Relaxed structures: CoNi2Cu3

Films of CoNi2Cu3 with (110) faces were cut to different thicknesses. Each has the bulk's composition, and bare surfaces. Indices refer to the conventional cell of the ordered crystal (Pmmm). The in-plane lattice was held at the bulk's, and all atoms relaxed.

The (110) surface of CoNi2Cu3 (Pmmm), 4.1 Å film, spin-polarized, relaxed in PBE (Quantum ESPRESSO):
12
Lattice="7.6493 0 0 0 4.3389 0 0 0 15.0567" pbc="T T F"
Cu 1.287 0.694 6.466
Cu 6.362 0.694 6.466
Cu 0 2.871 6.485
Ni 2.591 2.865 6.541
Ni 5.059 2.865 6.541
Co 3.825 0.713 6.608
Co 3.825 3.556 8.449
Ni 2.591 1.404 8.515
Ni 5.059 1.404 8.515
Cu 0 1.398 8.571
Cu 1.287 3.575 8.591
Cu 6.362 3.575 8.591

The (110) surface of CoNi2Cu3 (Pmmm), 6.2 Å film, spin-polarized, relaxed in PBE (Quantum ESPRESSO):
18
Lattice="7.6493 0 0 0 4.3389 0 0 0 17.1133" pbc="T T F"
Cu 1.298 0.698 6.462
Cu 6.351 0.698 6.462
Cu 0 2.869 6.463
Co 3.825 0.696 6.606
Ni 2.598 2.86 6.558
Ni 5.051 2.86 6.558
Cu 0 1.4 8.557
Ni 2.578 1.4 8.557
Ni 5.071 1.4 8.557
Cu 1.283 3.569 8.557
Co 3.825 3.569 8.557
Cu 6.366 3.569 8.557
Co 3.825 2.103 10.507
Ni 2.598 4.278 10.556
Ni 5.051 4.278 10.556
Cu 1.298 2.101 10.651
Cu 6.351 2.101 10.651
Cu 0 4.27 10.65

The (110) surface of CoNi2Cu3 (Pmmm), 8.2 Å film, spin-polarized, relaxed in PBE (Quantum ESPRESSO):
24
Lattice="7.6493 0 0 0 4.3389 0 0 0 19.17" pbc="T T F"
Cu 0 2.876 6.444
Cu 1.299 0.704 6.453
Cu 6.351 0.704 6.453
Co 3.825 0.7 6.62
Ni 2.598 2.86 6.553
Ni 5.052 2.86 6.553
Cu 0 1.41 8.533
Cu 1.284 3.582 8.548
Co 3.825 3.575 8.54
Cu 6.365 3.582 8.548
Ni 2.589 1.409 8.569
Ni 5.06 1.409 8.569
Cu 1.284 2.087 10.622
Co 3.825 2.093 10.63
Cu 6.365 2.087 10.622
Cu 0 4.258 10.637
Ni 2.589 4.26 10.601
Ni 5.06 4.26 10.601
Co 3.825 0.63 12.55
Ni 2.598 2.809 12.617
Ni 5.052 2.809 12.617
Cu 1.299 0.626 12.717
Cu 6.351 0.626 12.717
Cu 0 2.792 12.726
